Relaxed structures: CoF2

Shear strain was applied to CoF2 between [100] and [001]. The strain is the decrease of the right angle between them, in hundredths of a radian. Only the atoms relaxed in the strained cells.

CoF2 (P42/mnm), +2.25% shear strain between [100] and [001], spin-polarized, relaxed in PBEsol (VASP):
{"group": "P2_1/c", "cell": {"a": 3.187, "b": 4.608, "c": 5.544, "beta": 123.79}, "sites": [["Co", "2a", 0, 0, 0], ["F", "4e", 0.306, 0.6965, 0.3031]]}

CoF2 (P42/mnm), +4.5% shear strain between [100] and [001], spin-polarized, relaxed in PBEsol (VASP):
{"group": "P2_1/c", "cell": {"a": 3.188, "b": 4.608, "c": 5.485, "beta": 122.92}, "sites": [["Co", "2a", 0, 0, 0], ["F", "4e", 0.3081, 0.6957, 0.3023]]}

CoF2 (P42/mnm), +6.75% shear strain between [100] and [001], spin-polarized, relaxed in PBEsol (VASP):
{"group": "P2_1/c", "cell": {"a": 3.189, "b": 4.608, "c": 5.426, "beta": 122.03}, "sites": [["Co", "2a", 0, 0, 0], ["F", "4e", 0.3093, 0.6942, 0.3006]]}
